Relaxed structures: RhSn

Films of RhSn with (001) faces were cut to different thicknesses. Each has the bulk's composition, and bare surfaces. The in-plane lattice was held at the bulk's, and all atoms relaxed.

RhSn (P213), relaxed in LDA (GPAW):
{"group": "P2_13", "cell": {"a": 5.094}, "sites": [["Rh", "4a", 0.1453, 0.1453, 0.1453], ["Sn", "4a", 0.1598, 0.3402, 0.6598]]}

The (001) surface of RhSn (P213), 5.1 Å film, relaxed in LDA (GPAW):
8
Lattice="5.0942 0 0 0 5.0942 0 0 0 16.6136" pbc="T T F"
Sn 3.456 1.819 6.598
Rh 4.242 4.36 6.846
Sn 1.674 4.305 7.295
Rh 0.816 1.735 7.572
Rh 3.364 0.812 9.041
Sn 4.221 3.336 9.319
Rh 1.695 3.281 9.768
Sn 0.909 0.728 10.016

The (001) surface of RhSn (P213), 7.6 Å film, relaxed in LDA (GPAW):
12
Lattice="5.0942 0 0 0 5.0942 0 0 0 19.1608" pbc="T T F"
Sn 3.495 1.773 6.572
Rh 4.292 4.325 6.779
Sn 1.723 4.311 7.322
Rh 0.86 1.796 7.606
Rh 3.297 0.77 9.102
Sn 4.271 3.301 9.164
Sn 0.824 0.754 9.997
Rh 1.798 3.317 10.059
Rh 4.234 4.343 11.555
Sn 3.371 1.763 11.839
Rh 0.802 1.778 12.382
Sn 1.599 4.32 12.589

The (001) surface of RhSn (P213), 10.2 Å film, relaxed in LDA (GPAW):
16
Lattice="5.0942 0 0 0 5.0942 0 0 0 21.7079" pbc="T T F"
Sn 3.468 1.842 6.568
Rh 4.265 4.396 6.771
Sn 1.693 4.375 7.313
Rh 0.825 1.86 7.619
Rh 3.279 0.811 9.084
Sn 4.261 3.377 9.158
Sn 0.801 0.807 10.025
Rh 1.785 3.318 10.076
Rh 4.332 4.323 11.632
Sn 3.348 1.74 11.683
Sn 1.714 4.265 12.55
Rh 0.732 1.736 12.624
Rh 3.372 0.687 14.089
Sn 4.24 3.266 14.395
Rh 1.718 3.245 14.937
Sn 0.921 0.705 15.14
